Relaxed structures: Nb4AlC3

The amount of Cd in Nb4AlC3 was varied, by putting it in place of one Al atom in cells of 48 and 32 atoms. In each cell the atoms and the lattice relaxed.

Nb4AlC3 (P63/mmc), relaxed in r2SCAN+SOC:
{"group": "P6_3/mmc", "cell": {"a": 3.142, "c": 24.274}, "sites": [["Al", "2c", "1/3", "2/3", 0.25], ["C", "2a", 0, 0, 0], ["C", "4f", "1/3", "2/3", 0.6083], ["Nb", "4e", 0, 0, 0.157], ["Nb", "4f", "1/3", "2/3", 0.0552]]}

Cd substituting for Al in Nb4AlC3 (P63/mmc), 16.7% Cd, relaxed in r2SCAN:
{"group": "P-62m", "cell": {"a": 5.444, "c": 24.418}, "sites": [["Al", "2d", "1/3", "2/3", 0.5], ["Al", "3f", 0, 0.6666, 0], ["C", "2e", 0, 0, 0.141], ["C", "4h", "1/3", "2/3", 0.141], ["C", "6i", 0, 0.3332, 0.2485], ["C", "6i", 0, 0.6664, 0.3566], ["Cd", "1b", 0, 0, 0.5], ["Nb", "2e", 0, 0, 0.3038], ["Nb", "4h", "1/3", "2/3", 0.3034], ["Nb", "6i", 0, 0.3333, 0.0924], ["Nb", "6i", 0, 0.3363, 0.4045], ["Nb", "6i", 0, 0.6668, 0.1939]]}

Cd substituting for Al in Nb4AlC3 (P63/mmc), 16.7% Cd, relaxed in PBEsol:
{"group": "P-62m", "cell": {"a": 5.409, "c": 24.252}, "sites": [["Al", "2d", "1/3", "2/3", 0.5], ["Al", "3f", 0, 0.6666, 0], ["C", "2e", 0, 0, 0.1411], ["C", "4h", "1/3", "2/3", 0.1411], ["C", "6i", 0, 0.3332, 0.2486], ["C", "6i", 0, 0.6665, 0.3567], ["Cd", "1b", 0, 0, 0.5], ["Nb", "2e", 0, 0, 0.3037], ["Nb", "4h", "1/3", "2/3", 0.3034], ["Nb", "6i", 0, 0.3333, 0.0927], ["Nb", "6i", 0, 0.3359, 0.4044], ["Nb", "6i", 0, 0.6667, 0.1941]]}

Cd substituting for Al in Nb4AlC3 (P63/mmc), 16.7% Cd, relaxed in r2SCAN+SOC:
{"group": "P-62m", "cell": {"a": 5.444, "c": 24.415}, "sites": [["Al", "2c", "1/3", "2/3", 0], ["Al", "3g", 0, 0.3333, 0.5], ["C", "2e", 0, 0, 0.359], ["C", "4h", "1/3", "2/3", 0.359], ["C", "6i", 0, 0.3336, 0.1434], ["C", "6i", 0, 0.6668, 0.2515], ["Cd", "1a", 0, 0, 0], ["Nb", "2e", 0, 0, 0.1962], ["Nb", "4h", "1/3", "2/3", 0.1966], ["Nb", "6i", 0, 0.3333, 0.3061], ["Nb", "6i", 0, 0.6637, 0.0955], ["Nb", "6i", 0, 0.6667, 0.4076]]}

Cd substituting for Al in Nb4AlC3 (P63/mmc), 16.7% Cd, relaxed in HSE06:
{"group": "P-62m", "cell": {"a": 5.413, "c": 24.317}, "sites": [["Al", "2d", "1/3", "2/3", 0.5], ["Al", "3f", 0, 0.6667, 0], ["C", "2e", 0, 0, 0.1412], ["C", "4h", "1/3", "2/3", 0.1412], ["C", "6i", 0, 0.3332, 0.2484], ["C", "6i", 0, 0.6663, 0.3562], ["Cd", "1b", 0, 0, 0.5], ["Nb", "2e", 0, 0, 0.3036], ["Nb", "4h", "1/3", "2/3", 0.3032], ["Nb", "6i", 0, 0.3333, 0.0928], ["Nb", "6i", 0, 0.3362, 0.4039], ["Nb", "6i", 0, 0.6668, 0.1939]]}

Cd substituting for Al in Nb4AlC3 (P63/mmc), 25% Cd, relaxed in r2SCAN:
{"group": "P-6m2", "cell": {"a": 3.145, "c": 48.933}, "sites": [["Al", "1b", 0, 0, 0.5], ["Al", "2h", "1/3", "2/3", 0.2521], ["C", "2g", 0, 0, 0.1819], ["C", "2g", 0, 0, 0.3223], ["C", "2h", "1/3", "2/3", 0.074], ["C", "2h", "1/3", "2/3", 0.4298], ["C", "2i", "2/3", "1/3", 0.1284], ["C", "2i", "2/3", "1/3", 0.3761], ["Cd", "1a", 0, 0, 0], ["Nb", "2g", 0, 0, 0.1009], ["Nb", "2g", 0, 0, 0.4034], ["Nb", "2h", "1/3", "2/3", 0.1553], ["Nb", "2h", "1/3", "2/3", 0.3487], ["Nb", "2i", "2/3", "1/3", 0.0508], ["Nb", "2i", "2/3", "1/3", 0.2063], ["Nb", "2i", "2/3", "1/3", 0.2983], ["Nb", "2i", "2/3", "1/3", 0.4539]]}

Cd substituting for Al in Nb4AlC3 (P63/mmc), 25% Cd, relaxed in PBEsol:
{"group": "P-6m2", "cell": {"a": 3.124, "c": 48.607}, "sites": [["Al", "1b", 0, 0, 0.5], ["Al", "2h", "1/3", "2/3", 0.2519], ["C", "2g", 0, 0, 0.1816], ["C", "2g", 0, 0, 0.3222], ["C", "2h", "1/3", "2/3", 0.0738], ["C", "2h", "1/3", "2/3", 0.4297], ["C", "2i", "2/3", "1/3", 0.1281], ["C", "2i", "2/3", "1/3", 0.376], ["Cd", "1a", 0, 0, 0], ["Nb", "2g", 0, 0, 0.1007], ["Nb", "2g", 0, 0, 0.4033], ["Nb", "2h", "1/3", "2/3", 0.155], ["Nb", "2h", "1/3", "2/3", 0.3486], ["Nb", "2i", "2/3", "1/3", 0.0505], ["Nb", "2i", "2/3", "1/3", 0.206], ["Nb", "2i", "2/3", "1/3", 0.2982], ["Nb", "2i", "2/3", "1/3", 0.4538]]}

Cd substituting for Al in Nb4AlC3 (P63/mmc), 25% Cd, relaxed in r2SCAN+SOC:
{"group": "P-6m2", "cell": {"a": 3.145, "c": 48.93}, "sites": [["Al", "1b", 0, 0, 0.5], ["Al", "2h", "1/3", "2/3", 0.2521], ["C", "2g", 0, 0, 0.1818], ["C", "2g", 0, 0, 0.3223], ["C", "2h", "1/3", "2/3", 0.074], ["C", "2h", "1/3", "2/3", 0.4298], ["C", "2i", "2/3", "1/3", 0.1284], ["C", "2i", "2/3", "1/3", 0.3761], ["Cd", "1a", 0, 0, 0], ["Nb", "2g", 0, 0, 0.1009], ["Nb", "2g", 0, 0, 0.4034], ["Nb", "2h", "1/3", "2/3", 0.1553], ["Nb", "2h", "1/3", "2/3", 0.3487], ["Nb", "2i", "2/3", "1/3", 0.0508], ["Nb", "2i", "2/3", "1/3", 0.2063], ["Nb", "2i", "2/3", "1/3", 0.2982], ["Nb", "2i", "2/3", "1/3", 0.4539]]}

Cd substituting for Al in Nb4AlC3 (P63/mmc), 25% Cd, relaxed in HSE06:
{"group": "P-6m2", "cell": {"a": 3.127, "c": 48.744}, "sites": [["Al", "1b", 0, 0, 0.5], ["Al", "2h", "1/3", "2/3", 0.2523], ["C", "2g", 0, 0, 0.182], ["C", "2g", 0, 0, 0.3226], ["C", "2h", "1/3", "2/3", 0.0745], ["C", "2h", "1/3", "2/3", 0.4297], ["C", "2i", "2/3", "1/3", 0.1286], ["C", "2i", "2/3", "1/3", 0.3762], ["Cd", "1a", 0, 0, 0], ["Nb", "2g", 0, 0, 0.1012], ["Nb", "2g", 0, 0, 0.4034], ["Nb", "2h", "1/3", "2/3", 0.1556], ["Nb", "2h", "1/3", "2/3", 0.3489], ["Nb", "2i", "2/3", "1/3", 0.0512], ["Nb", "2i", "2/3", "1/3", 0.2062], ["Nb", "2i", "2/3", "1/3", 0.2986], ["Nb", "2i", "2/3", "1/3", 0.4537]]}
